Computed properties of Ga4TeSe3 (Pm)

Ga4TeSe3 was modelled from GaSe (R3m) by replacing 25% of the Se by Te in an ordered pattern.

Method
We optimised the atoms and lattice with plane-wave rVV10 in our DFT code, keeping the symmetry. We then ran G0W0@PBEsol (VASP) and the hybrid HISS+SOC (our DFT code) on the result.

Computing times, on virtual CPUs of a shared AMD EPYC server
Method | k-points | One run
rVV10 (our DFT code) | 7×4×4 | 89 s on 1 CPU
r2SCAN+D3(BJ) (GPAW) | 7×4×4 | not given
MS-B86bl (VASP) | 7×4×4 | not given
HISS+SOC (our DFT code) | 4×3×2 | 4.4 min on 4 CPUs
HSE06+D3(BJ) (VASP) | 4×3×2 | not given
G0W0@PBEsol (VASP) | 5×3×2 | not given
evGW0@r2SCAN (VASP) | 4×2×2 | not given
One run is the wall time to compute the 8-atom cell from scratch, at fixed geometry with those k-points, plus any analysis of its bands, orbitals and charges, which differs between methods.

The G0W0@PBEsol gap is rough, as its basis and k-mesh aren't fully converged. HISS is a doubly range-separated hybrid on PBE, with exact exchange only at middle range. The geometry comes from the rVV10 functional, which tends to make lattice constants too large, by up to about 3%.

Structure
The crystal is monoclinic (Pm). Its primitive cell in fractional coordinates:
a, b, c = 3.935, 6.795, 8.47 Å; α, β, γ = 105.58°, 90°, 90°
Ga 0 0.0038 0.9922
Ga 0.5 0.4908 0.9906
Ga 0.5 0.5972 0.2948
Ga 0 0.0989 0.2953
Te 0.5 0.7757 0.8242
Se 0 0.2826 0.8505
Se 0 0.4788 0.4362
Se 0.5 0.9787 0.4353

Stability
At 0 K, rVV10 finds no imaginary vibration at the zone centre. Its rVV10 energy of mixing from GaSe and GaTe in the R3m structure is +14 meV/atom.

Properties
Property | Method and value
Band gap (eV) | rVV10 gives 0.16, G0W0@PBEsol gives 1.02, HISS+SOC gives 1.32
Formation energy (eV/atom) | rVV10 gives −0.487
Volume per atom (Å³) | rVV10 gives 27.27
Bulk modulus (GPa) | rVV10 gives 29
Shear modulus (GPa) | rVV10 gives 16

The rVV10 gap is so narrow that the bands may be crossed or inverted. The self-consistent evGW0@r2SCAN in the program VASP gives a band gap of 1.42 eV. The machine-learned potential PET-OMAD-S+D3(BJ) disagrees on the volume per atom, giving 24.23 Å³.